Crystal record: Pb2Cd3SSe4 (Imm2)

Pb2Cd3SSe4 was modelled from Mg2Cd3SSe4 (Imm2; itself made from CdSe by substitution) by replacing Mg by Zn, then replacing Zn by Pb.

PBEsol: plane-wave DFT (our DFT code), gave the structure
HSE06: hybrid DFT (VASP), at the PBEsol geometry

Computing times, on virtual CPUs of a shared AMD EPYC server
Method | k-points | One run
PBEsol (our DFT code) | 6×6×6 | 81 s on 1 CPU
HSE06 (VASP) | 4×4×4 | not given
One run is the wall time to compute the 10-atom cell from scratch, at fixed geometry with those k-points, plus any analysis of its bands, orbitals and charges, which differs between methods.

The cell's proportions changed by 75% as it relaxed. Spin-orbit coupling is left out of the properties listed below, though the crystal holds Pb. The formation energy's elemental references include the S8 molecule.

The crystal is orthorhombic (Imm2). Its primitive cell in JSON:
{"lattice_angstrom": [[0.0, -4.3132, 0.0], [0.0, 0.0, 4.4164], [-13.7004, 2.1566, 2.2082]], "species": ["Pb", "Pb", "S", "Se", "Se", "Se", "Se", "Cd", "Cd", "Cd"], "fractional": [[0.304, 0.8214, 0.6079], [0.696, 0.4293, 0.3921], [0.0, 0.1993, 0.0], [0.4092, 0.7822, 0.8184], [0.5908, 0.6006, 0.1816], [0.1889, 0.9798, 0.3778], [0.8111, 0.3577, 0.6222], [0.9093, 0.133, 0.8185], [0.5, 0.4952, 0.0], [0.0907, 0.9515, 0.1815]]}

Property | Method and value
Band gap (eV) | PBEsol gives 0.39, HSE06 gives 1.09
Formation energy (eV/atom) | PBEsol gives −0.488
Volume per atom (Å³) | PBEsol gives 26.10
Bulk modulus (GPa) | PBEsol gives 28

In PBEsol the gap is indirect; the valence edge is mainly Se p. r2SCAN in our DFT code has no result, as it relaxes the crystal to another structure. The hybrid r2SCANh in our DFT code has no result, as it relaxes the crystal to another structure.

At 0 K, PBEsol finds no imaginary vibration at the zone centre.